Relaxed structures: InGa2Al3N6

In InGa2Al3N6, one Ga atom in 6 (site 2 of 2) was replaced by Cd or Sn. All runs used one cell of 36 atoms, in which the atoms and the lattice relaxed.

Cd substituting for Ga (site 2 of 2) in InGa2Al3N6 (P3m1), 1 in 6, spin-polarized, relaxed in PBE (VASP):
{"group": "P31m", "cell": {"a": 5.608, "c": 15.971}, "sites": [["Al", "3c", 0, 0.3315, 0.9895], ["Al", "3c", 0, 0.333, 0.6709], ["Al", "3c", 0, 0.3401, 0.3419], ["Cd", "1a", 0, 0, 0.5063], ["Ga", "1a", 0, 0, 0.8286], ["Ga", "2b", "1/3", "2/3", 0.5082], ["Ga", "2b", "1/3", "2/3", 0.8317], ["In", "1a", 0, 0, 0.1709], ["In", "2b", "1/3", "2/3", 0.1663], ["N", "1a", 0, 0, 0.309], ["N", "1a", 0, 0, 0.6453], ["N", "1a", 0, 0, 0.9539], ["N", "2b", "1/3", "2/3", 0.3026], ["N", "2b", "1/3", "2/3", 0.633], ["N", "2b", "1/3", "2/3", 0.9561], ["N", "3c", 0, 0.3295, 0.1082], ["N", "3c", 0, 0.3372, 0.7909], ["N", "3c", 0, 0.3724, 0.4589]]}

Sn substituting for Ga (site 2 of 2) in InGa2Al3N6 (P3m1), 1 in 6, relaxed in PBE (VASP):
{"group": "P31m", "cell": {"a": 5.622, "c": 16.001}, "sites": [["Al", "3c", 0, 0.3325, 0.9908], ["Al", "3c", 0, 0.3375, 0.6714], ["Al", "3c", 0, 0.3387, 0.3402], ["Ga", "1a", 0, 0, 0.831], ["Ga", "2b", "1/3", "2/3", 0.508], ["Ga", "2b", "1/3", "2/3", 0.832], ["In", "1a", 0, 0, 0.1683], ["In", "2b", "1/3", "2/3", 0.1659], ["N", "1a", 0, 0, 0.3126], ["N", "1a", 0, 0, 0.6371], ["N", "1a", 0, 0, 0.9538], ["N", "2b", "1/3", "2/3", 0.3068], ["N", "2b", "1/3", "2/3", 0.6326], ["N", "2b", "1/3", "2/3", 0.9546], ["N", "3c", 0, 0.3316, 0.1079], ["N", "3c", 0, 0.3345, 0.7892], ["N", "3c", 0, 0.3546, 0.462], ["Sn", "1a", 0, 0, 0.5036]]}
